Relaxed structures: BaCaTi2O6

Biaxial strain was applied to BaCaTi2O6 in the (001) plane. Positive strain is tensile. Indices refer to the conventional cell of the ordered crystal (Imm2). The atoms and the rest of the lattice relaxed, so that the only stress is the imposed one.

BaCaTi2O6 (Imm2), -2% biaxial strain in the (001) plane, relaxed in PBEsol (VASP):
{"group": "Imm2", "cell": {"a": 5.448, "b": 7.646, "c": 5.737}, "sites": [["Ba", "2b", 0, 0.5, 0.9948], ["Ca", "2a", 0, 0, 0.9424], ["O", "2a", 0, 0, 0.5025], ["O", "2b", 0, 0.5, 0.5357], ["O", "8e", 0.2451, 0.2335, 0.7732], ["Ti", "4d", 0, 0.2526, 0.486]]}

BaCaTi2O6 (Imm2), -1% biaxial strain in the (001) plane, relaxed in PBEsol (VASP):
{"group": "Imm2", "cell": {"a": 5.504, "b": 7.724, "c": 5.69}, "sites": [["Ba", "2b", 0, 0.5, 0.9955], ["Ca", "2a", 0, 0, 0.9423], ["O", "2a", 0, 0, 0.5031], ["O", "2b", 0, 0.5, 0.5317], ["O", "8e", 0.2451, 0.2345, 0.7736], ["Ti", "4d", 0, 0.2524, 0.4866]]}

BaCaTi2O6 (Imm2), +1% biaxial strain in the (001) plane, relaxed in PBEsol (VASP):
{"group": "Imm2", "cell": {"a": 5.615, "b": 7.88, "c": 5.609}, "sites": [["Ba", "2b", 0, 0.5, 0.9965], ["Ca", "2a", 0, 0, 0.9423], ["O", "2a", 0, 0, 0.5034], ["O", "2b", 0, 0.5, 0.5258], ["O", "8e", 0.2453, 0.2358, 0.7745], ["Ti", "4d", 0, 0.2523, 0.4871]]}

BaCaTi2O6 (Imm2), +2% biaxial strain in the (001) plane, relaxed in PBEsol (VASP):
{"group": "Imm2", "cell": {"a": 5.67, "b": 7.958, "c": 5.575}, "sites": [["Ba", "2b", 0, 0.5, 0.0032], ["Ca", "2a", 0, 0, 0.0579], ["O", "2a", 0, 0, 0.4962], ["O", "2b", 0, 0.5, 0.4765], ["O", "8e", 0.2457, 0.2363, 0.2249], ["Ti", "4d", 0, 0.2524, 0.5131]]}

BaCaTi2O6 (Imm2), +2% biaxial strain in the (001) plane, other dimensions held, relaxed in PBEsol (VASP):
{"group": "Imm2", "cell": {"a": 5.67, "b": 7.958, "c": 5.648}, "sites": [["Ba", "2b", 0, 0.5, 0.9949], ["Ca", "2a", 0, 0, 0.9348], ["O", "2a", 0, 0, 0.5091], ["O", "2b", 0, 0.5, 0.5253], ["O", "8e", 0.2468, 0.2364, 0.7767], ["Ti", "4d", 0, 0.2529, 0.4847]]}
